LaCrAs2 (R-3m)

The starting structure is a calculated one from the Alexandria database (agm003973174).

We optimised the atoms and lattice with plane-wave r2SCAN in our DFT code, keeping the symmetry. We then ran GAM (VASP) on the result. For comparison we relaxed it with PBEsol (our DFT code) and the machine-learned potential MACE-MPA-0.

Computing times, on virtual CPUs of a shared AMD EPYC server
Method | k-points | One run
r2SCAN (our DFT code) | 11×11×11 | 1.7 min on 1 CPU
r2SCAN (VASP) | 11×11×11 | not given
PBEsol (our DFT code) | 11×11×11 | 50 s on 1 CPU
GAM (VASP) | 11×11×11 | not given
r2SCAN+rVV10 (our DFT code) | 11×11×11 | 57 s on 1 CPU
HSE06 (our DFT code) | 10×10×10 | 37 s on 16 CPUs
HSEsol (our DFT code) | 10×10×10 | 40 s on 16 CPUs
MACE-MPA-0 | n/a | under 1 s on 1 CPU
PBEsol+DMFT (w2dynamics) | 10×10×10 | not given
One run is the wall time to compute the 4-atom cell from scratch, at fixed geometry with those k-points, plus any analysis of its bands, orbitals and charges, which differs between methods. DMFT's k-points and times are for primitive cells, which can have fewer atoms, and one run covers its bands and all the iterations of its loop.

r2SCAN tends to overstate a metal's moments. GAM is a nonseparable gradient functional of the Minnesota family, made for molecules, including those with transition metals. The density of states is a broadened average over interpolated bands, and can be 20% or more from the value at the Fermi level itself. Bulk LaCrAs2 was computed with parallel spins. At its relaxed geometry under PBEsol, the lower of two antiparallel starts ends within 15 meV per magnetic atom, so the true order is left open.

Property | Method and value
Formation energy (eV/atom) | r2SCAN gives −1.038, PBEsol gives −0.761, MACE-MPA-0 gives −0.777
Spin moment per atom (μB) | r2SCAN gives 0.74, PBEsol gives 0.71, GAM gives 0.73
Volume per atom (Å³) | r2SCAN gives 22.23, PBEsol gives 20.88, MACE-MPA-0 gives 21.73
Bulk modulus (GPa) | PBEsol gives 88, MACE-MPA-0 gives 70
Density of states at E_F (states/eV per atom) | r2SCAN gives 0.10, PBEsol gives 0.23, GAM gives 0.16
Shear modulus (GPa) | PBEsol gives 47, MACE-MPA-0 gives 41
Debye temperature from elasticity (K) | PBEsol gives 316, MACE-MPA-0 gives 297
Highest phonon at Γ (cm⁻¹) | PBEsol gives 239, MACE-MPA-0 gives 228

It has no band gap in r2SCAN. It has none in HSE06 or HSEsol either. Dynamical mean-field theory (PBEsol+DMFT in w2dynamics; U = 4.5 eV and J = 0.7 eV on Cr d; a static U of 2 eV on As p; no 4f states) describes the paramagnet at 600 K. Such results depend on U and J, and some true Mott insulators stay metals. The paramagnet is a bad metal, in which d electrons of Cr scatter too strongly to form quasiparticles, so it has no mass enhancement. It has unscreened d moments of up to 3.3 μB.

At 0 K, PBEsol finds no imaginary vibration at the zone centre.

The crystal is trigonal (R-3m). Its primitive cell in POSCAR format:
LaCrAs2
1.0
-4.0729 0 0
2.0365 -3.5273 0
2.0365 1.1758 6.1901
Cr As La
1 2 1
Direct
0 0.5 0.5
0.464 0.232 0.696
0.536 0.768 0.304
0 0 0